Relaxed structures: Ga4Se3S

One point defect at a time was put into Ga4Se3S: Se vacancy (site 1 of 3); Se vacancy (site 3 of 3); Ga-on-Se antisite (site 3 of 3). The perfect cell has 48 atoms. Its lattice was held, and the atoms relaxed.

Ga4Se3S (P-6m2), relaxed in r2SCAN+D3(BJ):
{"group": "P-6m2", "cell": {"a": 3.712, "c": 31.847}, "sites": [["Ga", "2g", 0, 0, 0.0381], ["Ga", "2g", 0, 0, 0.4617], ["Ga", "2h", "1/3", "2/3", 0.216], ["Ga", "2h", "1/3", "2/3", 0.2922], ["S", "2h", "1/3", "2/3", 0.4302], ["Se", "2h", "1/3", "2/3", 0.075], ["Se", "2i", "2/3", "1/3", 0.1791], ["Se", "2i", "2/3", "1/3", 0.3291]]}

Ga4Se3S (P-6m2), relaxed in rVV10:
{"group": "P-6m2", "cell": {"a": 3.799, "c": 31.718}, "sites": [["Ga", "2g", 0, 0, 0.039], ["Ga", "2g", 0, 0, 0.4608], ["Ga", "2h", "1/3", "2/3", 0.2153], ["Ga", "2h", "1/3", "2/3", 0.2933], ["S", "2h", "1/3", "2/3", 0.4287], ["Se", "2h", "1/3", "2/3", 0.0768], ["Se", "2i", "2/3", "1/3", 0.1774], ["Se", "2i", "2/3", "1/3", 0.3311]]}

Ga4Se3S (P-6m2), relaxed in r2SCAN+D3(BJ)-ATM:
{"group": "P-6m2", "cell": {"a": 3.715, "c": 32.039}, "sites": [["Ga", "2g", 0, 0, 0.0379], ["Ga", "2g", 0, 0, 0.4619], ["Ga", "2h", "1/3", "2/3", 0.2162], ["Ga", "2h", "1/3", "2/3", 0.292], ["S", "2h", "1/3", "2/3", 0.4306], ["Se", "2h", "1/3", "2/3", 0.0745], ["Se", "2i", "2/3", "1/3", 0.1796], ["Se", "2i", "2/3", "1/3", 0.3286]]}

A neutral Se vacancy (site 1 of 3) in Ga4Se3S (P-6m2), 48-atom cell, relaxed in r2SCAN+D3(BJ):
{"group": "P31m", "cell": {"a": 6.429, "c": 31.847}, "sites": [["Ga", "1a", 0, 0, 0.2139], ["Ga", "1a", 0, 0, 0.2901], ["Ga", "1a", 0, 0, 0.7087], ["Ga", "1a", 0, 0, 0.7851], ["Ga", "2b", "1/3", "2/3", 0.2131], ["Ga", "2b", "1/3", "2/3", 0.2895], ["Ga", "2b", "1/3", "2/3", 0.7085], ["Ga", "2b", "1/3", "2/3", 0.7847], ["Ga", "3c", 0, 0.2829, 0.0421], ["Ga", "3c", 0, 0.317, 0.9651], ["Ga", "3c", 0, 0.3333, 0.5374], ["Ga", "3c", 0, 0.3333, 0.4607], ["S", "1a", 0, 0, 0.4291], ["S", "1a", 0, 0, 0.569], ["S", "2b", "1/3", "2/3", 0.4291], ["S", "2b", "1/3", "2/3", 0.569], ["Se", "1a", 0, 0, 0.9227], ["Se", "2b", "1/3", "2/3", 0.0746], ["Se", "2b", "1/3", "2/3", 0.9312], ["Se", "3c", 0, 0.6659, 0.3266], ["Se", "3c", 0, 0.6659, 0.8218], ["Se", "3c", 0, 0.667, 0.6716], ["Se", "3c", 0, 0.6683, 0.1765]]}

A neutral Se vacancy (site 1 of 3) in Ga4Se3S (P-6m2), 48-atom cell, relaxed in rVV10:
{"group": "P31m", "cell": {"a": 6.58, "c": 31.718}, "sites": [["Ga", "1a", 0, 0, 0.2133], ["Ga", "1a", 0, 0, 0.2913], ["Ga", "1a", 0, 0, 0.7077], ["Ga", "1a", 0, 0, 0.7859], ["Ga", "2b", "1/3", "2/3", 0.2123], ["Ga", "2b", "1/3", "2/3", 0.2905], ["Ga", "2b", "1/3", "2/3", 0.7075], ["Ga", "2b", "1/3", "2/3", 0.7855], ["Ga", "3c", 0, 0.2846, 0.0429], ["Ga", "3c", 0, 0.3186, 0.9638], ["Ga", "3c", 0, 0.3333, 0.5386], ["Ga", "3c", 0, 0.3333, 0.4601], ["S", "1a", 0, 0, 0.4279], ["S", "1a", 0, 0, 0.5707], ["S", "2b", "1/3", "2/3", 0.4279], ["S", "2b", "1/3", "2/3", 0.5707], ["Se", "1a", 0, 0, 0.9207], ["Se", "2b", "1/3", "2/3", 0.0768], ["Se", "2b", "1/3", "2/3", 0.9286], ["Se", "3c", 0, 0.6657, 0.8236], ["Se", "3c", 0, 0.6657, 0.3286], ["Se", "3c", 0, 0.667, 0.6697], ["Se", "3c", 0, 0.6687, 0.1747]]}

A neutral Se vacancy (site 1 of 3) in Ga4Se3S (P-6m2), 48-atom cell, relaxed in r2SCAN+D3(BJ)-ATM:
{"group": "P31m", "cell": {"a": 6.435, "c": 32.039}, "sites": [["Ga", "1a", 0, 0, 0.2141], ["Ga", "1a", 0, 0, 0.2898], ["Ga", "1a", 0, 0, 0.7089], ["Ga", "1a", 0, 0, 0.7848], ["Ga", "2b", "1/3", "2/3", 0.2133], ["Ga", "2b", "1/3", "2/3", 0.2893], ["Ga", "2b", "1/3", "2/3", 0.7087], ["Ga", "2b", "1/3", "2/3", 0.7845], ["Ga", "3c", 0, 0.2834, 0.0419], ["Ga", "3c", 0, 0.3171, 0.9653], ["Ga", "3c", 0, 0.3333, 0.5371], ["Ga", "3c", 0, 0.3333, 0.4609], ["S", "1a", 0, 0, 0.4295], ["S", "1a", 0, 0, 0.5685], ["S", "2b", "1/3", "2/3", 0.4295], ["S", "2b", "1/3", "2/3", 0.5685], ["Se", "1a", 0, 0, 0.9232], ["Se", "2b", "1/3", "2/3", 0.0742], ["Se", "2b", "1/3", "2/3", 0.9315], ["Se", "3c", 0, 0.666, 0.3261], ["Se", "3c", 0, 0.666, 0.8213], ["Se", "3c", 0, 0.6669, 0.6721], ["Se", "3c", 0, 0.6682, 0.1769]]}

A neutral Se vacancy (site 3 of 3) in Ga4Se3S (P-6m2), 48-atom cell, relaxed in r2SCAN+D3(BJ):
{"group": "P31m", "cell": {"a": 6.429, "c": 31.847}, "sites": [["Ga", "3c", 0, 0.2825, 0.2119], ["Ga", "3c", 0, 0.3168, 0.2889], ["Ga", "3c", 0, 0.3333, 0.785], ["Ga", "3c", 0, 0.3333, 0.7087], ["Ga", "3c", 0, 0.6662, 0.9646], ["Ga", "3c", 0, 0.6663, 0.0409], ["Ga", "3c", 0, 0.6668, 0.5374], ["Ga", "3c", 0, 0.6669, 0.4607], ["S", "3c", 0, 0.3334, 0.569], ["S", "3c", 0, 0.3339, 0.4291], ["Se", "1a", 0, 0, 0.3313], ["Se", "1a", 0, 0, 0.6718], ["Se", "1a", 0, 0, 0.8219], ["Se", "2b", "1/3", "2/3", 0.1795], ["Se", "2b", "1/3", "2/3", 0.3228], ["Se", "2b", "1/3", "2/3", 0.6718], ["Se", "2b", "1/3", "2/3", 0.8219], ["Se", "3c", 0, 0.3323, 0.0778], ["Se", "3c", 0, 0.3331, 0.9277]]}

A neutral Se vacancy (site 3 of 3) in Ga4Se3S (P-6m2), 48-atom cell, relaxed in rVV10:
{"group": "P31m", "cell": {"a": 6.58, "c": 31.718}, "sites": [["Ga", "3c", 0, 0.284, 0.211], ["Ga", "3c", 0, 0.3184, 0.2902], ["Ga", "3c", 0, 0.3333, 0.7855], ["Ga", "3c", 0, 0.3333, 0.7074], ["Ga", "3c", 0, 0.6661, 0.9634], ["Ga", "3c", 0, 0.6663, 0.0416], ["Ga", "3c", 0, 0.6668, 0.4601], ["Ga", "3c", 0, 0.6669, 0.5386], ["S", "3c", 0, 0.3335, 0.5708], ["S", "3c", 0, 0.334, 0.4279], ["Se", "1a", 0, 0, 0.3334], ["Se", "1a", 0, 0, 0.6696], ["Se", "1a", 0, 0, 0.8235], ["Se", "2b", "1/3", "2/3", 0.1772], ["Se", "2b", "1/3", "2/3", 0.3254], ["Se", "2b", "1/3", "2/3", 0.6696], ["Se", "2b", "1/3", "2/3", 0.8235], ["Se", "3c", 0, 0.332, 0.0795], ["Se", "3c", 0, 0.333, 0.9256]]}

A neutral Se vacancy (site 3 of 3) in Ga4Se3S (P-6m2), 48-atom cell, relaxed in r2SCAN+D3(BJ)-ATM:
{"group": "P31m", "cell": {"a": 6.435, "c": 32.039}, "sites": [["Ga", "3c", 0, 0.2831, 0.2122], ["Ga", "3c", 0, 0.317, 0.2888], ["Ga", "3c", 0, 0.3333, 0.7848], ["Ga", "3c", 0, 0.3333, 0.7089], ["Ga", "3c", 0, 0.6663, 0.9648], ["Ga", "3c", 0, 0.6664, 0.0407], ["Ga", "3c", 0, 0.6668, 0.5372], ["Ga", "3c", 0, 0.6668, 0.4609], ["S", "3c", 0, 0.3334, 0.5686], ["S", "3c", 0, 0.3338, 0.4296], ["Se", "1a", 0, 0, 0.3309], ["Se", "1a", 0, 0, 0.6723], ["Se", "1a", 0, 0, 0.8215], ["Se", "2b", "1/3", "2/3", 0.1799], ["Se", "2b", "1/3", "2/3", 0.3225], ["Se", "2b", "1/3", "2/3", 0.6722], ["Se", "2b", "1/3", "2/3", 0.8215], ["Se", "3c", 0, 0.3324, 0.0773], ["Se", "3c", 0, 0.3331, 0.9281]]}

A neutral Ga-on-Se antisite (site 3 of 3) in Ga4Se3S (P-6m2), 48-atom cell, spin-polarized, relaxed in r2SCAN+D3(BJ):
{"group": "P31m", "cell": {"a": 6.429, "c": 31.847}, "sites": [["Ga", "1a", 0, 0, 0.1934], ["Ga", "3c", 0, 0.3334, 0.7083], ["Ga", "3c", 0, 0.3334, 0.7846], ["Ga", "3c", 0, 0.3455, 0.2903], ["Ga", "3c", 0, 0.3579, 0.2135], ["Ga", "3c", 0, 0.6661, 0.9633], ["Ga", "3c", 0, 0.6662, 0.0396], ["Ga", "3c", 0, 0.6666, 0.4606], ["Ga", "3c", 0, 0.6666, 0.5373], ["S", "3c", 0, 0.3331, 0.4291], ["S", "3c", 0, 0.3333, 0.5689], ["Se", "1a", 0, 0, 0.3234], ["Se", "1a", 0, 0, 0.6715], ["Se", "1a", 0, 0, 0.8216], ["Se", "2b", "1/3", "2/3", 0.1745], ["Se", "2b", "1/3", "2/3", 0.3294], ["Se", "2b", "1/3", "2/3", 0.6715], ["Se", "2b", "1/3", "2/3", 0.8216], ["Se", "3c", 0, 0.3317, 0.0766], ["Se", "3c", 0, 0.333, 0.9265]]}

A neutral Ga-on-Se antisite (site 3 of 3) in Ga4Se3S (P-6m2), 48-atom cell, spin-polarized, relaxed in rVV10:
{"group": "P31m", "cell": {"a": 6.58, "c": 31.718}, "sites": [["Ga", "1a", 0, 0, 0.1868], ["Ga", "3c", 0, 0.3334, 0.707], ["Ga", "3c", 0, 0.3334, 0.7851], ["Ga", "3c", 0, 0.3405, 0.2918], ["Ga", "3c", 0, 0.3499, 0.2128], ["Ga", "3c", 0, 0.6659, 0.9623], ["Ga", "3c", 0, 0.6664, 0.0405], ["Ga", "3c", 0, 0.6666, 0.5385], ["Ga", "3c", 0, 0.6666, 0.46], ["S", "3c", 0, 0.3332, 0.428], ["S", "3c", 0, 0.3333, 0.5707], ["Se", "1a", 0, 0, 0.3275], ["Se", "1a", 0, 0, 0.6692], ["Se", "1a", 0, 0, 0.823], ["Se", "2b", "1/3", "2/3", 0.1739], ["Se", "2b", "1/3", "2/3", 0.3311], ["Se", "2b", "1/3", "2/3", 0.6692], ["Se", "2b", "1/3", "2/3", 0.823], ["Se", "3c", 0, 0.3311, 0.0784], ["Se", "3c", 0, 0.3329, 0.9245]]}

A neutral Ga-on-Se antisite (site 3 of 3) in Ga4Se3S (P-6m2), 48-atom cell, spin-polarized, relaxed in r2SCAN+D3(BJ)-ATM:
{"group": "P31m", "cell": {"a": 6.435, "c": 32.039}, "sites": [["Ga", "1a", 0, 0, 0.1945], ["Ga", "3c", 0, 0.3333, 0.7083], ["Ga", "3c", 0, 0.3333, 0.7842], ["Ga", "3c", 0, 0.3461, 0.2904], ["Ga", "3c", 0, 0.3586, 0.2139], ["Ga", "3c", 0, 0.6662, 0.9633], ["Ga", "3c", 0, 0.6663, 0.0392], ["Ga", "3c", 0, 0.6666, 0.461], ["Ga", "3c", 0, 0.6666, 0.5372], ["S", "3c", 0, 0.3331, 0.4297], ["S", "3c", 0, 0.3333, 0.5687], ["Se", "1a", 0, 0, 0.323], ["Se", "1a", 0, 0, 0.6718], ["Se", "1a", 0, 0, 0.8209], ["Se", "2b", "1/3", "2/3", 0.1751], ["Se", "2b", "1/3", "2/3", 0.3292], ["Se", "2b", "1/3", "2/3", 0.6718], ["Se", "2b", "1/3", "2/3", 0.821], ["Se", "3c", 0, 0.3319, 0.0759], ["Se", "3c", 0, 0.333, 0.9267]]}
